Relaxed structures: SnSe

A uniaxial stress strained SnSe along [100]. Positive strain is tensile. The atoms and the rest of the lattice relaxed, so that the only stress is the imposed one.

SnSe (P21/m), relaxed in rVV10:
{"group": "P2_1/m", "cell": {"a": 4.392, "b": 4.315, "c": 6.266, "beta": 106.87}, "sites": [["Se", "2e", 0.3426, 0.75, 0.7141], ["Sn", "2e", 0.1945, 0.75, 0.2486]]}

SnSe (P21/m), -1% uniaxial strain along [100], relaxed in rVV10:
{"group": "P2_1/m", "cell": {"a": 4.352, "b": 4.335, "c": 6.278, "beta": 107.02}, "sites": [["Se", "2e", 0.344, 0.75, 0.7146], ["Sn", "2e", 0.1854, 0.75, 0.2505]]}

SnSe (P21/m), -1% uniaxial strain along [100], relaxed in r2SCAN+rVV10:
{"group": "P2_1/m", "cell": {"a": 4.365, "b": 4.184, "c": 6.175, "beta": 108.72}, "sites": [["Se", "2e", 0.3444, 0.75, 0.706], ["Sn", "2e", 0.2003, 0.75, 0.2398]]}

SnSe (P21/m), -2% uniaxial strain along [100], relaxed in rVV10:
{"group": "P2_1/m", "cell": {"a": 4.308, "b": 4.358, "c": 6.306, "beta": 107.77}, "sites": [["Se", "2e", 0.3489, 0.75, 0.7157], ["Sn", "2e", 0.1664, 0.75, 0.2533]]}

SnSe (P21/m), -2% uniaxial strain along [100], relaxed in r2SCAN+rVV10:
{"group": "P2_1/m", "cell": {"a": 4.321, "b": 4.201, "c": 6.189, "beta": 108.66}, "sites": [["Se", "2e", 0.3453, 0.75, 0.7064], ["Sn", "2e", 0.1919, 0.75, 0.2421]]}

SnSe (P21/m), -3% uniaxial strain along [100], relaxed in rVV10:
{"group": "P2_1/m", "cell": {"a": 4.266, "b": 4.381, "c": 6.363, "beta": 109.34}, "sites": [["Se", "2e", 0.3574, 0.25, 0.7166], ["Sn", "2e", 0.1311, 0.25, 0.2552]]}

SnSe (P21/m), -3% uniaxial strain along [100], relaxed in r2SCAN+rVV10:
{"group": "P2_1/m", "cell": {"a": 4.274, "b": 4.221, "c": 6.205, "beta": 108.67}, "sites": [["Se", "2e", 0.3466, 0.75, 0.7068], ["Sn", "2e", 0.1806, 0.75, 0.2446]]}

SnSe (P21/m), -3% uniaxial strain along [100], other dimensions held, relaxed in rVV10:
{"group": "P2_1/m", "cell": {"a": 4.264, "b": 4.313, "c": 6.249, "beta": 106.32}, "sites": [["Se", "2e", 0.3413, 0.75, 0.7148], ["Sn", "2e", 0.1741, 0.75, 0.2499]]}

SnSe (P21/m), -3% uniaxial strain along [100], other dimensions held, relaxed in r2SCAN+rVV10:
{"group": "P2_1/m", "cell": {"a": 4.277, "b": 4.167, "c": 6.146, "beta": 108.32}, "sites": [["Se", "2e", 0.3438, 0.75, 0.7073], ["Sn", "2e", 0.1843, 0.75, 0.2407]]}
